Crystal record: BAlAsSb (Pm)

BAlAsSb was built from GaAlAsSb (Pm; itself made from GaSb by substitution) by replacing Ga by B.

PBEsol: plane-wave DFT (GPAW), gave the structure
SevenNet-0: machine-learned potential, relaxed for itself
PBE: plane-wave DFT (VASP), relaxed for itself

Computing times, on virtual CPUs of a shared server
Method | k-points | One run
PBEsol (GPAW) | 4×7×4 | 3.3 min on 2 CPUs
PBE (VASP) | 4×7×4 | not given
LAK (VASP) | 4×7×4 | not given
SevenNet-0 | n/a | under 1 s on 1 CPU
One run is the wall time to compute the 8-atom cell from scratch, at fixed geometry with those k-points, plus any analysis of its bands, orbitals and charges, which differs between methods.

The crystal is monoclinic (Pm). Its primitive cell in extended XYZ format, in Å:
8
Lattice="6.8111 0 -0.1567 0 3.8098 0 -2.4182 0 6.3883" pbc="T T T"
Al -1.202 1.905 3.356
Al 0.991 1.905 6.178
B 4.351 0 6.156
B 2.224 0 3.179
As -1.468 1.905 5.741
As 2.315 0 5.323
Sb 0.116 0 2.265
Sb 3.211 1.905 2.391

Property | PBEsol | SevenNet-0 | PBE
Formation energy (eV/atom) | 0.190 | 0.086 | 0.174
Volume per atom (Å³) | 20.54 | 20.55 | 21.28
Bulk modulus (GPa) | n/a | 69 | n/a

It has no band gap in PBEsol.

At 0 K, SevenNet-0 finds no imaginary vibration in a supercell of 32 atoms. In PBEsol it is unstable against its elements.